Relaxed structures: Mg2SiO4

In Mg2SiO4, one Mg atom in 12 (4-fold site) was replaced by Zr or Ir. All runs used one cell of 42 atoms, in which the atoms and the lattice relaxed.

Zr substituting for Mg (4-fold site) in Mg2SiO4 (Cmc21), 1 in 12, spin-polarized, relaxed in r2SCAN:
42
Lattice="4.1831 4.7557 -0.0136 -4.1831 4.7557 -0.0136 0 -0.0268 9.4457" pbc="T T T"
Mg 0.012 0.955 0.132
Mg -1.407 5.71 0.118
O -1.372 1.934 1.394
O 1.394 1.933 1.353
O -0.023 6.69 1.38
Mg -2.789 3.392 1.577
Mg 0.013 3.415 1.622
Mg 2.776 3.415 1.622
O 0.006 0.043 2.374
O -1.401 4.798 2.361
O 1.394 4.765 2.484
Si -2.789 5.938 2.961
Si 0.006 5.952 2.984
Si 2.783 5.952 2.984
O 0.014 2.317 3.413
O -1.408 7.073 3.4
O 1.394 7.074 3.395
O -2.789 5.168 4.486
O -0.014 5.18 4.51
O 2.803 5.18 4.51
Mg 1.394 3.715 4.633
Mg 0.002 8.5 4.75
Mg -1.396 3.744 4.763
O 0.016 2.823 6.027
O -1.41 7.579 6.014
O 1.394 7.564 6.005
Mg -2.789 6.1 6.277
Mg -0.012 6.087 6.276
Mg 2.801 6.087 6.276
O 0.011 9.468 7.043
O -1.406 4.712 7.057
O 1.394 4.703 7.154
Si -2.789 3.613 7.616
Si 0.001 3.491 7.669
Si 2.788 3.491 7.669
O -1.381 2.457 8.028
O -0.013 7.212 8.014
O 1.394 2.397 8.081
O -0.059 4.185 9.236
O 2.848 4.185 9.236
O -2.789 4.314 9.193
Zr 1.394 5.849 9.19

Zr substituting for Mg (4-fold site) in Mg2SiO4 (Cmc21), 1 in 12, spin-polarized, relaxed in PBEsol:
42
Lattice="4.2001 4.7684 -0.0103 -4.2001 4.7684 -0.0103 0 -0.0203 9.4533" pbc="T T T"
Mg 0.02 0.964 0.1
Mg -1.42 5.733 0.089
O 1.4 1.937 1.347
O -1.394 1.938 1.37
O -0.006 6.706 1.36
Mg -2.8 3.418 1.604
Mg 0.01 3.42 1.622
Mg 2.79 3.42 1.622
O 0 0.047 2.378
O -1.4 4.815 2.368
O 1.4 4.782 2.476
Si -2.8 5.96 2.964
Si 0.006 5.965 2.985
Si 2.794 5.965 2.985
O 0.007 2.329 3.41
O -1.407 7.097 3.4
O 1.4 7.098 3.399
O -2.8 5.188 4.497
O -0.011 5.192 4.52
O 2.811 5.192 4.52
Mg 1.4 3.727 4.636
Mg 0.003 8.525 4.747
Mg -1.403 3.756 4.758
O 0.015 2.837 6.036
O -1.415 7.606 6.026
O 1.4 7.59 6.017
Mg -2.8 6.12 6.29
Mg -0.012 6.108 6.284
Mg 2.812 6.108 6.284
O -1.41 4.726 7.084
O 0.01 9.494 7.074
O 1.4 4.738 7.188
Si -2.8 3.618 7.633
Si -0.003 3.509 7.679
Si 2.803 3.509 7.679
O -0.004 7.222 8.046
O 1.4 2.404 8.099
O -1.396 2.454 8.057
O -2.8 4.312 9.222
Zr 1.4 5.86 9.215
O -0.044 4.222 9.252
O 2.844 4.222 9.252

Zr substituting for Mg (4-fold site) in Mg2SiO4 (Cmc21), 1 in 12, spin-polarized, relaxed in r2SCAN+rVV10:
42
Lattice="4.1736 4.7369 -0.0122 -4.1736 4.7369 -0.0122 0 -0.0239 9.4264" pbc="T T T"
Mg 0.015 0.973 0.1
Mg -1.406 5.71 0.088
O -1.367 1.926 1.39
O 1.391 1.927 1.351
O -0.024 6.663 1.378
Mg -2.782 3.385 1.57
Mg 0.011 3.407 1.621
Mg 2.771 3.407 1.621
O 0.006 0.039 2.381
O -1.397 4.776 2.369
O 1.391 4.745 2.489
Si -2.782 5.916 2.957
Si 0.005 5.928 2.979
Si 2.778 5.928 2.979
O 0.012 2.317 3.411
O -1.403 7.054 3.399
O 1.391 7.057 3.393
O -2.782 5.149 4.484
O -0.014 5.162 4.508
O 2.797 5.162 4.508
Mg 1.391 3.698 4.624
Mg -1.393 3.718 4.731
Mg 0.002 8.455 4.719
O 0.016 2.812 6.016
O -1.407 7.549 6.004
O 1.391 7.536 5.998
Mg -2.782 6.073 6.264
Mg -0.012 6.061 6.266
Mg 2.795 6.061 6.266
O 0.008 9.434 7.042
O -1.399 4.697 7.054
O 1.391 4.683 7.144
Si -2.782 3.597 7.605
Si -0.001 3.48 7.654
Si 2.783 3.48 7.654
O -1.374 2.44 8.017
O -0.017 7.177 8.005
O 1.391 2.378 8.073
O -0.062 4.169 9.222
O 2.844 4.169 9.222
O -2.782 4.3 9.178
Zr 1.391 5.826 9.177

Zr substituting for Mg (4-fold site) in Mg2SiO4 (Cmc21), 1 in 12, spin-polarized, relaxed in HSEsol:
42
Lattice="4.1473 4.7157 -0.0122 -4.1473 4.7157 -0.0122 0 -0.0241 9.3783" pbc="T T T"
Mg 0.014 0.967 0.103
Mg -1.397 5.682 0.091
O 1.382 1.915 1.344
O -1.363 1.911 1.38
O -0.019 6.627 1.367
Mg -2.765 3.366 1.559
Mg 0.011 3.389 1.61
Mg 2.754 3.389 1.61
O 0.006 0.042 2.37
O -1.389 4.758 2.358
O 1.382 4.724 2.482
Si -2.765 5.886 2.94
Si 0.005 5.899 2.961
Si 2.76 5.899 2.961
O 0.011 2.301 3.389
O -1.393 7.016 3.377
O 1.382 7.019 3.373
O -2.765 5.127 4.462
O -0.015 5.139 4.484
O 2.78 5.139 4.484
Mg 1.382 3.682 4.597
Mg -1.384 3.704 4.712
Mg 0.002 8.42 4.699
O 0.016 2.802 5.986
O -1.398 7.518 5.974
O 1.382 7.505 5.97
Mg -2.765 6.047 6.236
Mg -0.013 6.037 6.232
Mg 2.778 6.037 6.232
O -1.387 4.671 7.021
O 0.004 9.386 7.008
O 1.382 4.662 7.112
Si -0.002 3.472 7.613
Si 2.766 3.472 7.613
Si -2.765 3.574 7.571
O -1.368 2.432 7.978
O 1.382 2.376 8.03
O -0.015 7.148 7.966
O -2.765 4.283 9.131
Zr 1.382 5.798 9.121
O -0.061 4.155 9.174
O 2.826 4.155 9.174

Ir substituting for Mg (4-fold site) in Mg2SiO4 (Cmc21), 1 in 12, spin-polarized, relaxed in r2SCAN:
42
Lattice="4.1533 4.7032 0.0132 -4.1533 4.7032 0.0132 0 0.0261 9.5267" pbc="T T T"
Ir 1.384 5.447 0.445
O 1.384 1.932 1.343
O -1.375 1.926 1.417
O -0.009 6.629 1.43
Mg -2.769 3.416 1.567
Mg -0.006 3.394 1.622
Mg 2.775 3.394 1.622
O -0.008 0.051 2.445
O -1.376 4.754 2.458
O 1.384 4.763 2.616
Si -2.769 5.885 2.984
Si -0.026 5.924 3.099
Si 2.794 5.924 3.099
O 0.006 2.335 3.421
O -1.39 7.038 3.435
O 1.384 7.056 3.477
O -2.769 5.151 4.54
O -0.022 5.171 4.616
O 2.791 5.171 4.616
Mg -1.396 3.714 4.795
Mg 1.384 3.72 4.774
Mg 0.012 8.418 4.808
O 0.003 2.795 6.06
O -1.388 7.498 6.073
O 1.384 7.509 6.152
Mg -2.769 6.021 6.338
Mg 0.004 6.049 6.41
Mg 2.765 6.049 6.41
O 1.384 4.635 7.13
O -1.371 4.693 7.155
O -0.013 9.397 7.168
Si 0.006 3.534 7.672
Si 2.763 3.534 7.672
Si -2.769 3.504 7.783
O 1.384 2.395 8.136
O -1.32 2.45 8.141
O -0.064 7.153 8.154
O -0.053 4.23 9.266
O 2.822 4.23 9.266
O -2.769 4.329 9.286
Mg -0.033 1.104 9.385
Mg -1.352 5.807 9.398

Ir substituting for Mg (4-fold site) in Mg2SiO4 (Cmc21), 1 in 12, spin-polarized, relaxed in PBEsol:
42
Lattice="4.1625 4.715 0.0125 -4.1625 4.715 0.0125 0 0.0247 9.5386" pbc="T T T"
Ir 1.388 5.451 0.456
O 1.388 1.932 1.34
O -1.382 1.919 1.412
O -0.005 6.634 1.425
Mg -2.775 3.418 1.562
Mg -0.005 3.402 1.62
Mg 2.78 3.402 1.62
O -0.009 0.046 2.451
O -1.379 4.761 2.464
O 1.388 4.776 2.62
Si -2.775 5.898 2.984
Si -0.027 5.937 3.101
Si 2.802 5.937 3.101
O 0.005 2.345 3.423
O -1.392 7.06 3.435
O 1.388 7.079 3.48
O -2.775 5.165 4.547
O -0.021 5.183 4.625
O 2.796 5.183 4.625
Mg -1.4 3.722 4.79
Mg 1.388 3.732 4.789
Mg 0.012 8.437 4.803
O 0.002 2.803 6.063
O -1.39 7.518 6.075
O 1.388 7.531 6.157
Mg -2.775 6.034 6.345
Mg 0.004 6.066 6.419
Mg 2.771 6.066 6.419
O 1.388 4.648 7.135
O -1.374 4.707 7.168
O -0.013 9.422 7.181
Si 0.007 3.543 7.68
Si 2.768 3.543 7.68
Si -2.775 3.514 7.795
O 1.388 2.399 8.145
O -1.323 2.455 8.157
O -0.065 7.17 8.169
O -0.047 4.243 9.28
O 2.822 4.243 9.28
O -2.775 4.343 9.302
Mg -0.038 1.105 9.394
Mg -1.35 5.82 9.406

Ir substituting for Mg (4-fold site) in Mg2SiO4 (Cmc21), 1 in 12, spin-polarized, relaxed in r2SCAN+rVV10:
42
Lattice="4.1455 4.6894 0.0134 -4.1455 4.6894 0.0134 0 0.0265 9.5071" pbc="T T T"
Ir 1.382 5.434 0.442
O 1.382 1.929 1.34
O -1.371 1.924 1.412
O -0.011 6.613 1.426
Mg -2.764 3.409 1.562
Mg -0.005 3.39 1.62
Mg 2.769 3.39 1.62
O -0.009 0.052 2.44
O -1.373 4.742 2.454
O 1.382 4.748 2.611
Si -2.764 5.871 2.978
Si -0.026 5.909 3.092
Si 2.79 5.909 3.092
O 0.006 2.337 3.418
O -1.388 7.026 3.431
O 1.382 7.043 3.471
O -2.764 5.137 4.532
O -0.021 5.156 4.608
O 2.785 5.156 4.608
Mg -1.393 3.698 4.779
Mg 1.382 3.703 4.758
Mg 0.011 8.388 4.793
O 0.004 2.784 6.047
O -1.385 7.474 6.06
O 1.382 7.485 6.136
Mg -2.764 5.999 6.327
Mg 0.005 6.028 6.396
Mg 2.759 6.028 6.396
O 1.382 4.622 7.118
O -1.369 4.679 7.142
O -0.013 9.368 7.155
Si 0.005 3.522 7.657
Si 2.759 3.522 7.657
Si -2.764 3.491 7.768
O -1.32 2.436 8.126
O 1.382 2.383 8.123
O -0.062 7.125 8.14
O -0.055 4.216 9.249
O 2.818 4.216 9.249
O -2.764 4.317 9.27
Mg -0.032 1.106 9.365
Mg -1.35 5.795 9.378

Ir substituting for Mg (4-fold site) in Mg2SiO4 (Cmc21), 1 in 12, spin-polarized, relaxed in HSEsol:
42
Lattice="4.1208 4.6706 0.0112 -4.1208 4.6706 0.0112 0 0.022 9.4545" pbc="T T T"
Ir 1.374 5.416 0.442
O 1.374 1.918 1.332
O -1.365 1.91 1.402
O -0.008 6.58 1.413
Mg -2.747 3.394 1.553
Mg -0.007 3.369 1.608
Mg 2.755 3.369 1.608
O -0.01 0.053 2.426
O -1.364 4.724 2.437
O 1.374 4.729 2.584
Si -2.747 5.847 2.959
Si -0.025 5.879 3.067
Si 2.772 5.879 3.067
O 0.006 2.318 3.396
O -1.38 6.989 3.407
O 1.374 7.004 3.445
O -2.747 5.112 4.503
O -0.021 5.131 4.578
O 2.768 5.131 4.578
Mg 1.374 3.69 4.74
Mg -1.384 3.681 4.753
Mg 0.011 8.352 4.764
O 0.003 2.773 6.015
O -1.376 7.444 6.026
O 1.374 7.455 6.1
Mg -2.747 5.975 6.288
Mg 0.004 6.003 6.359
Mg 2.743 6.003 6.359
O 1.374 4.598 7.075
O -1.363 4.654 7.104
O -0.011 9.325 7.115
Si 0.006 3.507 7.616
Si 2.742 3.507 7.616
Si -2.747 3.48 7.72
O -1.312 2.429 8.082
O 1.374 2.376 8.077
O -0.061 7.099 8.093
O -0.047 4.203 9.198
O 2.794 4.203 9.198
O -2.747 4.298 9.217
Mg -0.031 1.095 9.313
Mg -1.343 5.766 9.324
